Relaxed structures: Co2AlSi2

In Co2AlSi2, one Si atom in 18 was replaced by In, Sn or Sb. All runs used one cell of 45 atoms, in which the atoms and the lattice relaxed.

In substituting for Si in Co2AlSi2 (P-3m1), 1 in 18, relaxed in r2SCAN:
{"group": "R3m", "cell": {"a": 11.742, "c": 13.865}, "sites": [["Al", "9b", 0.22, 0.11, 0.7765], ["Al", "9b", 0.2213, 0.1107, 0.1126], ["Al", "9b", 0.2216, 0.1108, 0.4403], ["Co", "3a", 0, 0, 0.0583], ["Co", "3a", 0, 0, 0.3834], ["Co", "3a", 0, 0, 0.739], ["Co", "9b", 0.1004, 0.5502, 0.1627], ["Co", "9b", 0.108, 0.554, 0.5004], ["Co", "9b", 0.1093, 0.5546, 0.8311], ["Co", "18c", 0.0011, 0.3337, 0.7233], ["In", "3a", 0, 0, 0.5653], ["Si", "3a", 0, 0, 0.2252], ["Si", "3a", 0, 0, 0.8979], ["Si", "9b", 0.1023, 0.5511, 0.3302], ["Si", "9b", 0.1095, 0.5547, 0.994], ["Si", "9b", 0.1108, 0.5554, 0.6624], ["Si", "18c", 0.0002, 0.333, 0.8934]]}

In substituting for Si in Co2AlSi2 (P-3m1), 1 in 18, relaxed in PBEsol:
{"group": "R3m", "cell": {"a": 11.743, "c": 13.857}, "sites": [["Al", "9b", 0.2199, 0.1099, 0.7764], ["Al", "9b", 0.2213, 0.1106, 0.1126], ["Al", "9b", 0.2213, 0.1106, 0.4406], ["Co", "3a", 0, 0, 0.0584], ["Co", "3a", 0, 0, 0.3835], ["Co", "3a", 0, 0, 0.7389], ["Co", "9b", 0.1005, 0.5502, 0.1627], ["Co", "9b", 0.108, 0.554, 0.5003], ["Co", "9b", 0.1091, 0.5546, 0.831], ["Co", "18c", 0.001, 0.3336, 0.7234], ["In", "3a", 0, 0, 0.5652], ["Si", "3a", 0, 0, 0.225], ["Si", "3a", 0, 0, 0.8979], ["Si", "9b", 0.1026, 0.5513, 0.3301], ["Si", "9b", 0.1095, 0.5548, 0.9941], ["Si", "9b", 0.1107, 0.5553, 0.6624], ["Si", "18c", 0.0002, 0.333, 0.8933]]}

Sn substituting for Si in Co2AlSi2 (P-3m1), 1 in 18, relaxed in r2SCAN:
{"group": "R3m", "cell": {"a": 11.744, "c": 13.85}, "sites": [["Al", "9b", 0.2204, 0.1102, 0.1106], ["Al", "9b", 0.2211, 0.1105, 0.4465], ["Al", "9b", 0.2219, 0.4437, 0.439], ["Co", "3a", 0, 0, 0.07], ["Co", "3a", 0, 0, 0.3915], ["Co", "3a", 0, 0, 0.7177], ["Co", "9b", 0.1031, 0.5516, 0.4966], ["Co", "9b", 0.1085, 0.5543, 0.8335], ["Co", "9b", 0.1096, 0.5548, 0.1645], ["Co", "18c", 0.001, 0.3334, 0.0568], ["Si", "3a", 0, 0, 0.2306], ["Si", "3a", 0, 0, 0.5588], ["Si", "9b", 0.1002, 0.5501, 0.6638], ["Si", "9b", 0.109, 0.5545, 0.3274], ["Si", "9b", 0.1109, 0.2219, 0.3289], ["Si", "18c", 0, 0.3339, 0.8934], ["Sn", "3a", 0, 0, 0.8982]]}

Sn substituting for Si in Co2AlSi2 (P-3m1), 1 in 18, relaxed in PBEsol:
{"group": "R3m", "cell": {"a": 11.747, "c": 13.841}, "sites": [["Al", "9b", 0.2203, 0.1102, 0.7771], ["Al", "9b", 0.221, 0.1105, 0.1132], ["Al", "9b", 0.222, 0.4439, 0.1057], ["Co", "3a", 0, 0, 0.0583], ["Co", "3a", 0, 0, 0.3845], ["Co", "3a", 0, 0, 0.7366], ["Co", "9b", 0.1031, 0.5516, 0.1632], ["Co", "9b", 0.1085, 0.5543, 0.5001], ["Co", "9b", 0.1095, 0.5547, 0.8311], ["Co", "18c", 0.001, 0.3334, 0.7235], ["Si", "3a", 0, 0, 0.2253], ["Si", "3a", 0, 0, 0.8972], ["Si", "9b", 0.1002, 0.5501, 0.3305], ["Si", "9b", 0.109, 0.5545, 0.9941], ["Si", "9b", 0.1109, 0.2219, 0.9957], ["Si", "18c", 0, 0.3339, 0.5599], ["Sn", "3a", 0, 0, 0.5649]]}

Sb substituting for Si in Co2AlSi2 (P-3m1), 1 in 18, relaxed in r2SCAN:
{"group": "R3m", "cell": {"a": 11.748, "c": 13.832}, "sites": [["Al", "9b", 0.2207, 0.1104, 0.1137], ["Al", "9b", 0.2209, 0.1104, 0.7778], ["Al", "9b", 0.2213, 0.4425, 0.1046], ["Co", "3a", 0, 0, 0.0579], ["Co", "3a", 0, 0, 0.3849], ["Co", "3a", 0, 0, 0.7341], ["Co", "9b", 0.106, 0.553, 0.1639], ["Co", "9b", 0.1091, 0.5545, 0.4999], ["Co", "9b", 0.1099, 0.5549, 0.8313], ["Co", "18c", 0.001, 0.3334, 0.7236], ["Sb", "3a", 0, 0, 0.5641], ["Si", "3a", 0, 0, 0.2254], ["Si", "3a", 0, 0, 0.8965], ["Si", "9b", 0.097, 0.5485, 0.3309], ["Si", "9b", 0.1085, 0.5543, 0.9942], ["Si", "9b", 0.1106, 0.2211, 0.9955], ["Si", "18c", 0.0011, 0.3337, 0.8933]]}

Sb substituting for Si in Co2AlSi2 (P-3m1), 1 in 18, relaxed in PBEsol:
{"group": "R3m", "cell": {"a": 11.753, "c": 13.822}, "sites": [["Al", "9b", 0.2207, 0.1103, 0.4472], ["Al", "9b", 0.2208, 0.1104, 0.111], ["Al", "9b", 0.2213, 0.4427, 0.4378], ["Co", "3a", 0, 0, 0.0676], ["Co", "3a", 0, 0, 0.3913], ["Co", "3a", 0, 0, 0.7184], ["Co", "9b", 0.106, 0.553, 0.4972], ["Co", "9b", 0.1091, 0.5545, 0.8331], ["Co", "9b", 0.1098, 0.5549, 0.1646], ["Co", "18c", 0.001, 0.3334, 0.057], ["Sb", "3a", 0, 0, 0.8975], ["Si", "3a", 0, 0, 0.2298], ["Si", "3a", 0, 0, 0.5588], ["Si", "9b", 0.0969, 0.5485, 0.6642], ["Si", "9b", 0.1085, 0.5543, 0.3276], ["Si", "9b", 0.1105, 0.221, 0.3289], ["Si", "18c", 0.001, 0.3338, 0.2266]]}
